Relaxed structures: SrRhZnIn

Films of SrRhZnIn with (11-20) faces were cut to different thicknesses. Each has the bulk's composition, and bare surfaces. Indices refer to the conventional cell of the ordered crystal (R3m). The in-plane lattice was held at the bulk's, and all atoms relaxed.

SrRhZnIn (R3m), relaxed in r2SCAN+D3(BJ):
{"group": "R3m", "cell": {"a": 4.388, "c": 17.152}, "sites": [["In", "3a", 0, 0, 0.8045], ["Rh", "3a", 0, 0, 0.2008], ["Sr", "3a", 0, 0, 0.0009], ["Zn", "3a", 0, 0, 0.543]]}

The (11-20) surface of SrRhZnIn (R3m), 4.4 Å film, relaxed in r2SCAN:
8
Lattice="6.3141 0.034 0 -3.1189 6.9743 0 0 0 15.1944" pbc="T T F"
Zn 1.092 6.833 6.177
In 1.439 2.37 6.292
Sr -1.707 3.863 6.531
Rh 1.63 4.77 7.342
Rh 3.189 1.283 7.852
Sr -0.148 0.376 8.663
In -0.121 5.857 8.902
Zn 2.652 3.345 9.018

The (11-20) surface of SrRhZnIn (R3m), 4.4 Å film, relaxed in PBEsol:
8
Lattice="6.2014 -0.0036 0 -3.1046 6.9422 0 0 0 15.1944" pbc="T T F"
Zn 1.056 6.818 6.178
In 1.376 2.306 6.304
Sr -1.701 3.84 6.522
Rh 1.574 4.727 7.309
Rh 3.126 1.256 7.886
Sr -0.148 0.369 8.672
In -0.176 5.777 8.891
Zn 2.608 3.347 9.016

The (11-20) surface of SrRhZnIn (R3m), 4.4 Å film, relaxed in r2SCAN+D3(BJ):
8
Lattice="6.2505 0.0191 0 -3.1037 6.9403 0 0 0 15.1944" pbc="T T F"
Zn 1.12 6.805 6.195
In 1.401 2.312 6.27
Sr -1.706 3.897 6.475
Rh 1.574 4.71 7.33
Rh 3.125 1.24 7.864
Sr -0.154 0.427 8.72
In -0.151 5.782 8.924
Zn 2.671 3.335 8.999

The (11-20) surface of SrRhZnIn (R3m), 6.6 Å film, relaxed in r2SCAN:
12
Lattice="6.3141 0.034 0 -3.1189 6.9743 0 0 0 17.3888" pbc="T T F"
Sr -1.493 3.652 6.369
Zn 3.748 0.197 6.54
In 1.688 2.189 6.592
Rh 1.548 4.849 6.616
Rh 3.277 1.451 8.694
Zn 2.487 3.891 8.694
In 0.039 5.49 8.694
Sr 3.128 6.985 8.694
Zn 3.748 0.197 10.849
In 1.688 2.189 10.796
Rh 1.548 4.849 10.773
Sr -1.493 3.652 11.02

The (11-20) surface of SrRhZnIn (R3m), 6.6 Å film, relaxed in PBEsol:
12
Lattice="6.2014 -0.0036 0 -3.1046 6.9422 0 0 0 17.3888" pbc="T T F"
Sr -1.499 3.659 6.369
Zn 3.713 0.183 6.523
In 1.625 2.148 6.609
Rh 1.487 4.797 6.628
Rh 3.22 1.402 8.694
Zn 2.443 3.842 8.694
In -0.013 5.456 8.694
Sr 3.025 6.912 8.694
In 1.625 2.148 10.779
Rh 1.487 4.797 10.761
Zn 3.713 0.183 10.866
Sr -1.499 3.659 11.02

The (11-20) surface of SrRhZnIn (R3m), 6.6 Å film, relaxed in r2SCAN+D3(BJ):
12
Lattice="6.2505 0.0191 0 -3.1037 6.9403 0 0 0 17.3888" pbc="T T F"
Sr -1.49 3.666 6.327
Zn 3.713 0.186 6.532
In 1.657 2.162 6.579
Rh 1.534 4.815 6.614
Rh 3.217 1.412 8.694
Zn 2.471 3.854 8.694
In 0.022 5.442 8.694
Sr 3.086 6.946 8.694
In 1.657 2.162 10.81
Rh 1.534 4.815 10.775
Zn 3.713 0.186 10.856
Sr -1.49 3.666 11.062

The (11-20) surface of SrRhZnIn (R3m), 8.8 Å film, relaxed in r2SCAN:
16
Lattice="6.3141 0.034 0 -3.1189 6.9743 0 0 0 19.5832" pbc="T T F"
Zn 3.649 0.126 6.485
In 1.691 2.228 6.481
Sr -1.47 3.675 6.498
Rh 1.535 4.849 6.713
Sr 3.181 6.984 8.537
Rh 3.257 1.453 8.564
Zn 2.408 3.867 8.799
In 0.088 5.547 8.864
In 1.648 2.059 10.72
Zn 3.968 0.38 10.784
Sr 4.741 3.497 11.046
Rh 1.698 4.941 11.019
Rh 3.095 1.362 12.87
Sr 0.09 0.188 13.085
Zn 2.09 3.613 13.098
In 0.131 5.715 13.102

The (11-20) surface of SrRhZnIn (R3m), 8.8 Å film, relaxed in PBEsol:
16
Lattice="6.2014 -0.0036 0 -3.1046 6.9422 0 0 0 19.5832" pbc="T T F"
Zn 3.601 0.111 6.476
In 1.63 2.19 6.494
Sr -1.476 3.677 6.511
Rh 1.468 4.799 6.729
Sr 3.086 6.915 8.541
Rh 3.196 1.417 8.569
Zn 2.367 3.827 8.803
In 0.043 5.503 8.872
In 1.595 2.032 10.711
Zn 3.92 0.356 10.78
Sr 4.638 3.444 11.043
Rh 1.644 4.888 11.014
Rh 3.021 1.328 12.855
Sr 0.076 0.205 13.072
Zn 2.049 3.582 13.107
In 0.078 5.661 13.089

The (11-20) surface of SrRhZnIn (R3m), 8.8 Å film, relaxed in r2SCAN+D3(BJ):
16
Lattice="6.2505 0.0191 0 -3.1037 6.9403 0 0 0 19.5832" pbc="T T F"
Zn 3.622 0.121 6.476
In 1.658 2.197 6.469
Sr -1.471 3.682 6.472
Rh 1.518 4.814 6.71
Sr 3.14 6.942 8.543
Rh 3.216 1.43 8.563
Zn 2.379 3.835 8.8
In 0.069 5.507 8.86
In 1.62 2.037 10.723
Zn 3.931 0.365 10.784
Sr 4.692 3.472 11.04
Rh 1.664 4.9 11.02
Rh 3.069 1.344 12.873
Sr 0.081 0.212 13.111
Zn 2.07 3.591 13.107
In 0.106 5.667 13.114
